Relaxed structures: Nb5Te4

Films of Nb5Te4 with (001) faces were cut to different thicknesses. Each has the bulk's composition, and bare surfaces. The in-plane lattice was held at the bulk's, and all atoms relaxed.

The (001) surface of Nb5Te4 (I4/m), 5.5 Å film, relaxed in PBEsol (VASP):
27
Lattice="10.2679 0 0 0 10.2679 0 0 0 16.6402" pbc="T T F"
Te 4.436 2.441 6.287
Te 7.827 4.436 6.287
Te 2.441 5.832 6.287
Te 5.832 7.827 6.287
Nb 5.134 5.134 6.671
Nb 1.897 1.474 7.07
Nb 8.794 1.897 7.07
Nb 1.474 8.371 7.07
Nb 8.371 8.794 7.07
Nb 0 0 8.32
Te 6.743 0.421 8.32
Nb 6.308 3.192 8.32
Te 0.421 3.525 8.32
Nb 3.192 3.96 8.32
Nb 7.076 6.308 8.32
Te 9.847 6.743 8.32
Nb 3.96 7.076 8.32
Te 3.525 9.847 8.32
Nb 1.897 1.474 9.57
Nb 8.794 1.897 9.57
Nb 1.474 8.371 9.57
Nb 8.371 8.794 9.57
Nb 5.134 5.134 9.969
Te 4.436 2.441 10.354
Te 7.827 4.436 10.354
Te 2.441 5.832 10.354
Te 5.832 7.827 10.354
